Relaxed structures: MgRuCo2C

One point defect at a time was put into MgRuCo2C: Mg vacancy; Mg-on-Co antisite. The perfect cell has 30 atoms. Its lattice was held, and the atoms relaxed.

A neutral Mg vacancy in MgRuCo2C (P4/mmm), 30-atom cell, spin-polarized, relaxed in PBEsol:
{"group": "C2/m", "cell": {"a": 10.962, "b": 7.546, "c": 8.801, "beta": 111.11}, "sites": [["C", "4e", 0.25, 0.25, 0], ["C", "8j", 0.0829, 0.2493, 0.3322], ["Co", "4f", 0.25, 0.25, 0.5], ["Co", "4i", 0.0806, 0, 0.334], ["Co", "4i", 0.081, 0.5, 0.3301], ["Co", "4i", 0.2486, 0.5, 0.0007], ["Co", "8j", 0.0849, 0.2464, 0.8328], ["Mg", "2b", 0, 0.5, 0], ["Mg", "4i", 0.1663, 0.5, 0.6643], ["Mg", "4i", 0.1763, 0, 0.6723], ["Ru", "4h", 0, 0.2476, 0.5], ["Ru", "8j", 0.1553, 0.2325, 0.1554]]}

A neutral Mg-on-Co antisite in MgRuCo2C (P4/mmm), 30-atom cell, spin-polarized, relaxed in PBEsol:
{"group": "C2/m", "cell": {"a": 10.962, "b": 7.546, "c": 8.801, "beta": 111.11}, "sites": [["C", "2c", 0, 0, 0.5], ["C", "2d", 0, 0.5, 0.5], ["C", "4i", 0.1666, 0.5, 0.1671], ["C", "4i", 0.1802, 0, 0.1797], ["Co", "2b", 0, 0.5, 0], ["Co", "4h", 0, 0.2492, 0.5], ["Co", "4i", 0.1622, 0.5, 0.661], ["Co", "4i", 0.1654, 0, "2/3"], ["Co", "8j", 0.1713, 0.2499, 0.1714], ["Mg", "2a", 0, 0, 0], ["Mg", "4f", 0.25, 0.25, 0.5], ["Mg", "8j", 0.0846, 0.2545, 0.8262], ["Ru", "4i", 0.0847, 0.5, 0.3332], ["Ru", "4i", 0.0873, 0, 0.336], ["Ru", "4i", 0.2474, 0.5, 0.9973]]}
